Computed properties of Sn7SiC4 (P3m1)

Sn7SiC4 was modelled from Ge7SiC4 (P3m1; itself made from Ge by substitution) by replacing Ge by Sn.

r2SCAN: meta-GGA DFT (our DFT code), gave the structure
PBEsol: plane-wave DFT (our DFT code), relaxed for itself
SCAN+rVV10: meta-GGA DFT (VASP), relaxed for itself

Computing times, on virtual CPUs of a shared AMD EPYC server
Method | k-points | One run
r2SCAN (our DFT code) | 10×10×2 | 2 min on 1 CPU
r2SCAN (GPAW) | 10×10×2 | not given
PBEsol (our DFT code) | 10×10×2 | 59 s on 1 CPU
SCAN+rVV10 (VASP) | 10×10×2 | not given
SCAN (VASP) | 10×10×2 | not given
HSE06 (our DFT code) | 10×10×2 | 2 min on 8 CPUs
HSE12 (our DFT code) | 10×10×2 | 2.1 min on 8 CPUs
One run is the wall time to compute the 12-atom cell from scratch, at fixed geometry with those k-points, plus any analysis of its bands, orbitals and charges, which differs between methods.

An atom moved by 0.9 Å as the cell relaxed, so its bonds may not be those that it was built with. The cell's proportions changed by 34% as it relaxed. A machine-learned potential finds that this structure, once disturbed, distorts and gains at least 31 meV per atom. The formation energy's elemental references include diamond-cubic C. SCAN+rVV10 is the meta-GGA SCAN with nonlocal correlation for dispersion forces. The density of states is a broadened average over interpolated bands, and can be 20% or more from the value at the Fermi level itself.

The crystal is trigonal (P3m1). Its primitive cell in extended XYZ format, in Å:
12
Lattice="3.4759 0 0 -1.738 3.0103 0 0 0 25.0625" pbc="T T T"
C 0 0 24.78
C 0 0 9.382
C 0 0 18.622
C 0 0 20.006
Si 0 0 11.189
Sn 1.738 1.003 5.552
Sn 0 0 1.956
Sn 1.738 1.003 8.481
Sn 1.738 1.003 13.026
Sn 1.738 1.003 17.327
Sn 1.738 1.003 21.08
Sn 1.738 1.003 24.038

At 0 K, PBEsol finds a vibration that is very soft or unstable. In r2SCAN it is unstable against its elements.

Property | r2SCAN | PBEsol | SCAN+rVV10
Formation energy (eV/atom) | 0.670 | 0.632 | 0.702
Volume per atom (Å³) | 21.85 | 20.69 | 21.06
Density of states within 0.4 eV of E_F (states/eV per atom) | 0.27 | 0.31 | 0.28
Highest phonon at Γ (cm⁻¹) | n/a | 1185 | n/a

It has no band gap in r2SCAN. It has none in HSE06 or HSE12 either.